Relaxed structures: CoSi2

Biaxial strain was applied to CoSi2 in the (110) plane. Positive strain is tensile. The atoms and the rest of the lattice relaxed, so that the only stress is the imposed one.

CoSi2 (Fm-3m), relaxed in SCAN+rVV10 (VASP):
{"group": "Fm-3m", "cell": {"a": 5.295}, "sites": [["Co", "4a", 0, 0, 0], ["Si", "8c", 0.25, 0.25, 0.25]]}

CoSi2 (Fm-3m), +1% biaxial strain in the (110) plane, relaxed in r2SCAN (our DFT code):
{"group": "Immm", "cell": {"a": 3.726, "b": 3.796, "c": 5.368}, "sites": [["Co", "2a", 0, 0, 0], ["Si", "4j", 0, 0.5, 0.2472]]}

CoSi2 (Fm-3m), +1% biaxial strain in the (110) plane, relaxed in PBEsol (our DFT code):
{"group": "Immm", "cell": {"a": 3.722, "b": 3.794, "c": 5.365}, "sites": [["Co", "2a", 0, 0, 0], ["Si", "4j", 0, 0.5, 0.2472]]}

CoSi2 (Fm-3m), +1% biaxial strain in the (110) plane, relaxed in LDA (VASP):
{"group": "Immm", "cell": {"a": 3.704, "b": 3.775, "c": 5.339}, "sites": [["Co", "2a", 0, 0, 0], ["Si", "4j", 0, 0.5, 0.2472]]}

CoSi2 (Fm-3m), +1% biaxial strain in the (110) plane, relaxed in SCAN+rVV10 (VASP):
{"group": "Immm", "cell": {"a": 3.706, "b": 3.782, "c": 5.348}, "sites": [["Co", "2a", 0, 0, 0], ["Si", "4j", 0, 0.5, 0.2465]]}

CoSi2 (Fm-3m), +1% biaxial strain in the (110) plane, relaxed in r2SCAN+rVV10 (our DFT code):
{"group": "Immm", "cell": {"a": 3.72, "b": 3.79, "c": 5.36}, "sites": [["Co", "2a", 0, 0, 0], ["Si", "4j", 0, 0.5, 0.2472]]}

CoSi2 (Fm-3m), +2% biaxial strain in the (110) plane, relaxed in r2SCAN (our DFT code):
{"group": "Immm", "cell": {"a": 3.688, "b": 3.833, "c": 5.421}, "sites": [["Co", "2a", 0, 0, 0], ["Si", "4j", 0, 0.5, 0.2439]]}

CoSi2 (Fm-3m), +2% biaxial strain in the (110) plane, relaxed in PBEsol (our DFT code):
{"group": "Immm", "cell": {"a": 3.683, "b": 3.831, "c": 5.418}, "sites": [["Co", "2a", 0, 0, 0], ["Si", "4j", 0, 0.5, 0.2439]]}

CoSi2 (Fm-3m), +2% biaxial strain in the (110) plane, relaxed in LDA (VASP):
{"group": "Immm", "cell": {"a": 3.666, "b": 3.813, "c": 5.392}, "sites": [["Co", "2a", 0, 0, 0], ["Si", "4j", 0, 0.5, 0.244]]}

CoSi2 (Fm-3m), +2% biaxial strain in the (110) plane, relaxed in SCAN+rVV10 (VASP):
{"group": "Immm", "cell": {"a": 3.664, "b": 3.819, "c": 5.401}, "sites": [["Co", "2a", 0, 0, 0], ["Si", "4j", 0, 0.5, 0.2426]]}

CoSi2 (Fm-3m), +2% biaxial strain in the (110) plane, relaxed in r2SCAN+rVV10 (our DFT code):
{"group": "Immm", "cell": {"a": 3.681, "b": 3.828, "c": 5.413}, "sites": [["Co", "2a", 0, 0, 0], ["Si", "4j", 0, 0.5, 0.2438]]}

CoSi2 (Fm-3m), +3% biaxial strain in the (110) plane, relaxed in r2SCAN (our DFT code):
{"group": "Immm", "cell": {"a": 3.646, "b": 3.871, "c": 5.474}, "sites": [["Co", "2a", 0, 0, 0], ["Si", "4j", 0, 0.5, 0.2402]]}

CoSi2 (Fm-3m), +3% biaxial strain in the (110) plane, relaxed in PBEsol (our DFT code):
{"group": "Immm", "cell": {"a": 3.638, "b": 3.869, "c": 5.472}, "sites": [["Co", "2a", 0, 0, 0], ["Si", "4j", 0, 0.5, 0.2402]]}

CoSi2 (Fm-3m), +3% biaxial strain in the (110) plane, relaxed in LDA (VASP):
{"group": "Immm", "cell": {"a": 3.621, "b": 3.85, "c": 5.445}, "sites": [["Co", "2a", 0, 0, 0], ["Si", "4j", 0, 0.5, 0.2403]]}

CoSi2 (Fm-3m), +3% biaxial strain in the (110) plane, relaxed in SCAN+rVV10 (VASP):
{"group": "Immm", "cell": {"a": 3.62, "b": 3.856, "c": 5.454}, "sites": [["Co", "2a", 0, 0, 0], ["Si", "4j", 0, 0.5, 0.239]]}

CoSi2 (Fm-3m), +3% biaxial strain in the (110) plane, relaxed in r2SCAN+rVV10 (our DFT code):
{"group": "Immm", "cell": {"a": 3.639, "b": 3.865, "c": 5.466}, "sites": [["Co", "2a", 0, 0, 0], ["Si", "4j", 0, 0.5, 0.2401]]}

CoSi2 (Fm-3m), +3% biaxial strain in the (110) plane, other dimensions held, relaxed in r2SCAN (our DFT code):
{"group": "Immm", "cell": {"a": 3.758, "b": 3.871, "c": 5.474}, "sites": [["Co", "2a", 0, 0, 0], ["Si", "4j", 0, 0.5, 0.2455]]}

CoSi2 (Fm-3m), +3% biaxial strain in the (110) plane, other dimensions held, relaxed in PBEsol (our DFT code):
{"group": "Immm", "cell": {"a": 3.756, "b": 3.869, "c": 5.472}, "sites": [["Co", "2a", 0, 0, 0], ["Si", "4j", 0, 0.5, 0.2456]]}

CoSi2 (Fm-3m), +3% biaxial strain in the (110) plane, other dimensions held, relaxed in LDA (VASP):
{"group": "Immm", "cell": {"a": 3.738, "b": 3.85, "c": 5.445}, "sites": [["Co", "2a", 0, 0, 0], ["Si", "4j", 0, 0.5, 0.2457]]}

CoSi2 (Fm-3m), +3% biaxial strain in the (110) plane, other dimensions held, relaxed in SCAN+rVV10 (VASP):
{"group": "Immm", "cell": {"a": 3.744, "b": 3.856, "c": 5.454}, "sites": [["Co", "2a", 0, 0, 0], ["Si", "4j", 0, 0.5, 0.2448]]}

CoSi2 (Fm-3m), +3% biaxial strain in the (110) plane, other dimensions held, relaxed in r2SCAN+rVV10 (our DFT code):
{"group": "Immm", "cell": {"a": 3.753, "b": 3.865, "c": 5.466}, "sites": [["Co", "2a", 0, 0, 0], ["Si", "4j", 0, 0.5, 0.2454]]}
